Computed properties of Nb4MnRu (Pmma)

This crystal was modelled from Ti4MnRu (Pmmn) by replacing Ti by Nb, then rearranging the Mn and Ru atoms into a pattern of space group Pmma.

We optimised the atoms and lattice with plane-wave r2SCAN in VASP, keeping the symmetry. For comparison we relaxed it with PBEsol (GPAW) and the machine-learned potential MACE-MPA-0.

Computing times, on virtual CPUs of a shared Intel Xeon server
Method | k-points | One run
r2SCAN (VASP) | 10×7×3 | not given
r2SCAN (GPAW) | 10×7×3 | 7 min on 8 CPUs
PBEsol (GPAW) | 10×7×3 | 3.9 min on 8 CPUs
r2SCAN-L (VASP) | 10×7×3 | not given
MACE-MPA-0 | n/a | under 1 s on 1 CPU
One run is the wall time to compute the 12-atom cell from scratch, at fixed geometry with those k-points, plus any analysis of its bands, orbitals and charges, which differs between methods.

The properties listed below are for a state with no moment on Mn. The formation energy's elemental references include antiferromagnetic fcc Mn. The density of states is a broadened average over interpolated bands, and can be 20% or more from the value at the Fermi level itself. The k-mesh alone can make changes of about 3% in the density of states, so its trend here is hardly resolved.

{"space_group": "Pmma (No. 51)", "abc_angstrom": [4.506, 3.15, 13.521], "angles": [90, 90, 90], "sites": [["Nb", "2e", 0.25, 0, 0.2488], ["Nb", "2f", 0.75, 0.5, 0.2399], ["Nb", "2e", 0.25, 0, 0.5832], ["Nb", "2f", 0.25, 0.5, 0.0737], ["Mn", "2e", 0.75, 0, 0.0799], ["Ru", "2f", 0.25, 0.5, 0.4174]]}

Property | r2SCAN | PBEsol | MACE-MPA-0
Formation energy (eV/atom) | −0.094 | −0.130 | −0.135
Volume per atom (Å³) | 16.00 | 15.59 | 16.23
Bulk modulus (GPa) | n/a | n/a | 216
Density of states within 0.4 eV of E_F (states/eV per atom) | 0.66 | 0.75 | n/a

It has no band gap in r2SCAN.

At 0 K, MACE-MPA-0 finds no imaginary vibration in a supercell of 48 atoms. In r2SCAN another ordering, of space group Pmmn, lies 6 meV/atom lower.